Relaxed structures: Pb2SnTiO6

A uniaxial stress strained Pb2SnTiO6 along [0001]. Positive strain is tensile. The atoms and the rest of the lattice relaxed, so that the only stress is the imposed one.

Pb2SnTiO6 (R3m), -1.6% uniaxial strain along [0001], relaxed in PBE (GPAW):
{"group": "R3m", "cell": {"a": 5.754, "c": 13.964}, "sites": [["O", "9b", 0.167, 0.3341, 0.5809], ["O", "9b", 0.1764, 0.3528, 0.0829], ["Pb", "3a", 0, 0, 0.2801], ["Pb", "3a", 0, 0, 0.7739], ["Sn", "3a", 0, 0, 0.0098], ["Ti", "3a", 0, 0, 0.5125]]}

Pb2SnTiO6 (R3m), -0.8% uniaxial strain along [0001], relaxed in PBE (GPAW):
{"group": "R3m", "cell": {"a": 5.745, "c": 14.077}, "sites": [["O", "9b", 0.001, 0.5005, 0.7528], ["O", "9b", 0.0193, 0.5097, 0.2507], ["Pb", "3a", 0, 0, 0.225], ["Pb", "3a", 0, 0, 0.7189], ["Sn", "3a", 0, 0, 0.9903], ["Ti", "3a", 0, 0, 0.4875]]}

Pb2SnTiO6 (R3m), +0.8% uniaxial strain along [0001], relaxed in PBE (GPAW):
{"group": "R3m", "cell": {"a": 5.728, "c": 14.304}, "sites": [["O", "9b", 0.1673, 0.3345, 0.5797], ["O", "9b", 0.1762, 0.3523, 0.0822], ["Pb", "3a", 0, 0, 0.2834], ["Pb", "3a", 0, 0, 0.7769], ["Sn", "3a", 0, 0, 0.0094], ["Ti", "3a", 0, 0, 0.5125]]}

Pb2SnTiO6 (R3m), +1.6% uniaxial strain along [0001], relaxed in PBE (GPAW):
{"group": "R3m", "cell": {"a": 5.72, "c": 14.418}, "sites": [["O", "9b", 0.0012, 0.5006, 0.754], ["O", "9b", 0.0188, 0.5094, 0.2514], ["Pb", "3a", 0, 0, 0.2223], ["Pb", "3a", 0, 0, 0.7155], ["Sn", "3a", 0, 0, 0.9908], ["Ti", "3a", 0, 0, 0.4874]]}

Pb2SnTiO6 (R3m), +1.6% uniaxial strain along [0001], other dimensions held, relaxed in PBE (GPAW):
{"group": "R3m", "cell": {"a": 5.736, "c": 14.418}, "sites": [["O", "9b", 0.0011, 0.5006, 0.7542], ["O", "9b", 0.0189, 0.5094, 0.2517], ["Pb", "3a", 0, 0, 0.222], ["Pb", "3a", 0, 0, 0.715], ["Sn", "3a", 0, 0, 0.9907], ["Ti", "3a", 0, 0, 0.4871]]}
